Relaxed structures: NbFe2Pd8

In NbFe2Pd8, every Pd atom was replaced by Co, Ni or Au. Each began in the structure of NbFe2Pd8, and the atoms and the lattice relaxed within its symmetry.

NbFe2Pd8 (C2/m), spin-polarized, relaxed in r2SCAN:
{"group": "C2/m", "cell": {"a": 13.848, "b": 3.944, "c": 6.238, "beta": 107.95}, "sites": [["Fe", "4i", 0.2206, 0.5, 0.6483], ["Nb", "2a", 0, 0, 0], ["Pd", "4i", 0.0429, 0.5, 0.7301], ["Pd", "4i", 0.1035, 0, 0.456], ["Pd", "4i", 0.1424, 0.5, 0.1938], ["Pd", "4i", 0.1809, 0, 0.9188]]}

NbFe2Ni8 (C2/m), spin-polarized, relaxed in r2SCAN (doubtful):
{"group": "C2/m", "cell": {"a": 12.866, "b": 3.558, "c": 5.681, "beta": 105.83}, "sites": [["Fe", "4i", 0.2239, 0.5, 0.6449], ["Nb", "2a", 0, 0, 0], ["Ni", "4i", 0.0453, 0.5, 0.7203], ["Ni", "4i", 0.0951, 0, 0.4588], ["Ni", "4i", 0.1413, 0.5, 0.1898], ["Ni", "4i", 0.1846, 0, 0.914]]}

NbFe2Au8 (C2/m), spin-polarized, relaxed in r2SCAN:
{"group": "C2/m", "cell": {"a": 14.776, "b": 3.942, "c": 6.5, "beta": 104.49}, "sites": [["Au", "4i", 0.0471, 0.5, 0.7308], ["Au", "4i", 0.0963, 0, 0.4493], ["Au", "4i", 0.1394, 0.5, 0.1857], ["Au", "4i", 0.1824, 0, 0.8979], ["Fe", "4i", 0.2262, 0.5, 0.6098], ["Nb", "2a", 0, 0, 0]]}

NbFe2Au8 (C2/m), held on the lattice of NbFe2Pd8, spin-polarized, relaxed in PBEsol:
{"group": "C2/m", "cell": {"a": 13.811, "b": 3.884, "c": 6.109, "beta": 106.34}, "sites": [["Au", "4i", 0.0492, 0.5, 0.7304], ["Au", "4i", 0.0974, 0, 0.4577], ["Au", "4i", 0.1397, 0.5, 0.1954], ["Au", "4i", 0.1837, 0, 0.9149], ["Fe", "4i", 0.2278, 0.5, 0.6213], ["Nb", "2a", 0, 0, 0]]}

NbFe2Au8 (C2/m), held on the lattice of NbFe2Pd8, spin-polarized, relaxed in r2SCAN:
{"group": "C2/m", "cell": {"a": 13.846, "b": 3.945, "c": 6.238, "beta": 107.97}, "sites": [["Au", "4i", 0.0484, 0.5, 0.7311], ["Au", "4i", 0.0977, 0, 0.4585], ["Au", "4i", 0.1403, 0.5, 0.1972], ["Au", "4i", 0.183, 0, 0.9162], ["Fe", "4i", 0.2265, 0.5, 0.6248], ["Nb", "2a", 0, 0, 0]]}
